Relaxed structures: CdMgBr2I2

The amount of Te in CdMgBr2I2 was varied, by putting it in place of one Br atom (next to 2 Cd) in cells of 24 and 12 atoms. In each cell the atoms and the lattice relaxed.

Te substituting for Br (next to 2 Cd) in CdMgBr2I2 (Pmm2), 12.5% Te, spin-polarized, relaxed in PBE+D3(BJ) (VASP):
{"group": "Fmm2", "cell": {"a": 8.541, "b": 16.788, "c": 24.116}, "sites": [["Br", "4a", 0, 0, 0.186], ["Br", "4a", 0, 0, 0.4422], ["Br", "4a", 0, 0, 0.6888], ["Br", "8c", 0, 0.2363, 0.9413], ["Br", "8c", 0, 0.2494, 0.1884], ["Cd", "8b", 0.25, 0.25, 0.3751], ["Cd", "8d", 0.2399, 0, 0.8808], ["I", "16e", 0.2452, 0.1231, 0.3011], ["I", "16e", 0.2472, 0.1267, 0.5584], ["Mg", "8c", 0, 0.125, 0.6303], ["Mg", "8c", 0, 0.1258, 0.128], ["Te", "4a", 0, 0, 0.9575]]}

Te substituting for Br (next to 2 Cd) in CdMgBr2I2 (Pmm2), 25% Te, spin-polarized, relaxed in PBE+D3(BJ) (VASP):
12
Lattice="4.3073 0 -4.1769 -4.3073 0 -4.1769 0 12.0926 4.1769" pbc="T T T"
Cd -2.048 0.062 -6.265
Cd 2.048 0.062 -6.265
Te 0 1.93 -6.265
I -2.154 4.447 -4.177
I 2.154 4.447 -4.177
Mg 0 6.144 -4.174
Br 0 1.548 -2.088
Br 0 7.566 -2.088
Mg 0 6.144 -0.003
I -2.154 10.277 0
I 2.154 10.277 0
Br 0 7.558 2.088
